Relaxed structures: PtCu2Al

One point defect at a time was put into PtCu2Al: Cu-on-Al antisite; Cu-on-Pt antisite. The perfect cell has 36 atoms. Its lattice was held, and the atoms relaxed.

A neutral Cu-on-Al antisite in PtCu2Al (C2/m), 36-atom cell, relaxed in r2SCAN:
{"group": "C2/m", "cell": {"a": 14.155, "b": 8.342, "c": 8.905, "beta": 116.32}, "sites": [["Al", "4g", 0, 0.3251, 0], ["Al", "4i", 0.164, 0.5, 0.6689], ["Al", "8j", 0.1672, 0.166, 0.6701], ["Cu", "2a", 0, 0, 0], ["Cu", "4i", 0.0007, 0.5, 0.7578], ["Cu", "4i", 0.1668, 0, 0.4255], ["Cu", "4i", 0.1674, 0, 0.9163], ["Cu", "8j", 0.0008, 0.1638, 0.2431], ["Cu", "8j", 0.1655, 0.3303, 0.9136], ["Cu", "8j", 0.1661, 0.3339, 0.4241], ["Pt", "2c", 0, 0, 0.5], ["Pt", "4h", 0, 0.3319, 0.5], ["Pt", "4i", 0.1648, 0.5, 0.1655], ["Pt", "8j", 0.1705, 0.1657, 0.1738]]}

A neutral Cu-on-Al antisite in PtCu2Al (C2/m), 36-atom cell, relaxed in PBEsol:
{"group": "C2/m", "cell": {"a": 14.074, "b": 8.303, "c": 8.881, "beta": 115.92}, "sites": [["Al", "4g", 0, 0.3245, 0], ["Al", "4i", 0.1641, 0.5, 0.6681], ["Al", "8j", 0.1673, 0.166, 0.6696], ["Cu", "2a", 0, 0, 0], ["Cu", "4i", 0.0005, 0.5, 0.7572], ["Cu", "4i", 0.1667, 0, 0.4245], ["Cu", "4i", 0.1673, 0, 0.9161], ["Cu", "8j", 0.0009, 0.1636, 0.2436], ["Cu", "8j", 0.1657, 0.3304, 0.9136], ["Cu", "8j", 0.1659, 0.334, 0.4228], ["Pt", "2c", 0, 0, 0.5], ["Pt", "4h", 0, 0.3318, 0.5], ["Pt", "4i", 0.1647, 0.5, 0.1647], ["Pt", "8j", 0.1703, 0.1655, 0.1729]]}

A neutral Cu-on-Pt antisite in PtCu2Al (C2/m), 36-atom cell, relaxed in r2SCAN:
{"group": "C2/m", "cell": {"a": 14.155, "b": 8.342, "c": 8.905, "beta": 116.32}, "sites": [["Al", "2a", 0, 0, 0], ["Al", "4g", 0, 0.333, 0], ["Al", "4i", 0.1633, 0.5, 0.6817], ["Al", "8j", 0.1653, 0.1656, 0.6832], ["Cu", "2c", 0, 0, 0.5], ["Cu", "4i", 0.0011, 0.5, 0.7528], ["Cu", "4i", 0.1643, 0, 0.4405], ["Cu", "4i", 0.1677, 0, 0.9261], ["Cu", "8j", 0.001, 0.1615, 0.752], ["Cu", "8j", 0.1662, 0.3322, 0.9253], ["Cu", "8j", 0.1675, 0.334, 0.4391], ["Pt", "4h", 0, 0.3257, 0.5], ["Pt", "4i", 0.1651, 0.5, 0.1823], ["Pt", "8j", 0.1668, 0.1662, 0.1852]]}

A neutral Cu-on-Pt antisite in PtCu2Al (C2/m), 36-atom cell, relaxed in PBEsol:
{"group": "C2/m", "cell": {"a": 14.074, "b": 8.303, "c": 8.881, "beta": 115.92}, "sites": [["Al", "2a", 0, 0, 0], ["Al", "4g", 0, 0.3329, 0], ["Al", "4i", 0.1635, 0.5, 0.6773], ["Al", "8j", 0.1652, 0.1654, 0.6785], ["Cu", "2c", 0, 0, 0.5], ["Cu", "4i", 0.0006, 0.5, 0.7524], ["Cu", "4i", 0.1645, 0, 0.4358], ["Cu", "4i", 0.1678, 0, 0.9225], ["Cu", "8j", 0.0004, 0.1618, 0.7514], ["Cu", "8j", 0.1663, 0.3321, 0.9216], ["Cu", "8j", 0.1669, 0.3338, 0.4341], ["Pt", "4h", 0, 0.3263, 0.5], ["Pt", "4i", 0.1652, 0.5, 0.1778], ["Pt", "8j", 0.167, 0.1662, 0.1809]]}
